Relaxed structures: Zr2N2O

In Zr2N2O at 4.5 GPa, every Zr atom was replaced by Si, Nb or Hf. Each began in the structure of Zr2N2O, and the atoms and the lattice relaxed at 4.5 GPa within its symmetry.

Si2N2O (I4/mmm), at 4.5 GPa, relaxed in PBEsol (Quantum ESPRESSO):
{"group": "I4/mmm", "cell": {"a": 3.452, "c": 8.951}, "sites": [["N", "4d", 0, 0.5, 0.25], ["O", "2b", 0, 0, 0.5], ["Si", "4e", 0, 0, 0.3196]]}

Nb2N2O (I4/mmm), at 4.5 GPa, relaxed in PBEsol (Quantum ESPRESSO):
{"group": "I4/mmm", "cell": {"a": 3.969, "c": 9.766}, "sites": [["N", "4d", 0, 0.5, 0.25], ["Nb", "4e", 0, 0, 0.3071], ["O", "2b", 0, 0, 0.5]]}

Hf2N2O (I4/mmm), at 4.5 GPa, relaxed in PBEsol (Quantum ESPRESSO):
{"group": "I4/mmm", "cell": {"a": 3.933, "c": 10.78}, "sites": [["Hf", "4e", 0, 0, 0.3213], ["N", "4d", 0, 0.5, 0.25], ["O", "2b", 0, 0, 0.5]]}
